Relaxed structures: La

In pure La, every La atom was replaced by Y or Lu. Each began in the structure of La, and the atoms and the lattice relaxed within its symmetry.

Lu (P63/mmc), relaxed in PBEsol:
{"group": "P6_3/mmc", "cell": {"a": 3.441, "c": 5.349}, "sites": [["Lu", "2c", "1/3", "2/3", 0.25]]}
